Relaxed structures from a DFT study of interstitial Au in GaN (P63mc)

They can include metastable forms and reference structures, such as a clean host or a free molecule. Learned potentials proposed many of the starting structures, and made any amorphous part.

A periodic cell (AuGa36N36, charge -1), relaxed in DD-RSH-CAM:
73
Lattice="9.5516 0 0 4.7758 8.2719 0 0 0 10.3689" pbc="T T T"
Au 0.56 0.313 1.279
N 6.414 1.847 1.927
N 4.809 4.628 1.928
N 7.987 4.608 1.935
N 11.137 4.586 1.939
N 9.543 7.347 1.937
N 3.238 1.867 1.957
N 12.691 7.324 1.958
Ga 4.825 0.917 2.548
Ga 3.209 3.716 2.549
Ga 6.397 3.691 2.568
Ga 11.121 6.417 2.582
Ga 7.917 0.904 2.697
Ga 9.561 3.723 2.667
Ga 4.743 6.399 2.698
Ga 8.009 6.412 2.668
N 9.601 1.86 2.786
N 6.417 7.378 2.789
Ga 1.865 1.076 3.056
N 4.797 0.91 4.497
N 3.189 3.698 4.499
N 6.381 3.684 4.521
N 11.128 6.423 4.528
N 7.872 0.868 4.628
N 9.563 3.786 4.627
N 4.689 6.384 4.63
N 8.06 6.387 4.628
N 1.704 0.984 4.931
Ga 9.509 1.883 5.011
Ga 6.386 7.293 5.012
Ga 3.339 1.926 5.238
Ga 6.344 1.851 5.186
Ga 4.777 4.568 5.186
Ga 7.965 4.597 5.231
Ga 11.165 4.616 5.207
Ga 12.681 7.321 5.198
Ga 9.581 7.36 5.207
N 9.489 1.859 7.034
N 6.359 7.283 7.037
N 3.311 1.908 7.112
N 6.33 1.857 7.112
N 4.775 4.548 7.111
N 12.687 7.322 7.113
N 7.939 4.579 7.159
N 11.166 4.594 7.154
N 9.566 7.37 7.154
Ga 1.636 0.942 7.351
Ga 7.916 0.904 7.633
Ga 4.743 6.399 7.63
Ga 9.55 3.674 7.699
Ga 7.963 6.428 7.697
Ga 4.788 0.924 7.815
Ga 3.196 3.68 7.815
Ga 6.357 3.668 7.781
Ga 11.132 6.425 7.807
N 1.736 1.005 9.243
N 4.71 6.357 9.55
N 7.862 0.898 9.553
N 6.367 3.675 9.731
N 9.542 3.672 9.673
N 7.957 6.423 9.67
N 11.127 6.422 9.748
N 4.775 0.917 9.763
N 3.184 3.674 9.763
Ga 9.583 1.765 9.893
Ga 6.323 7.413 9.885
Ga 3.133 1.808 10.311
Ga 6.383 1.833 10.337
Ga 4.781 4.611 10.337
Ga 7.962 4.595 10.343
Ga 12.758 7.364 10.316
Ga 11.129 4.578 10.357
Ga 9.531 7.345 10.356
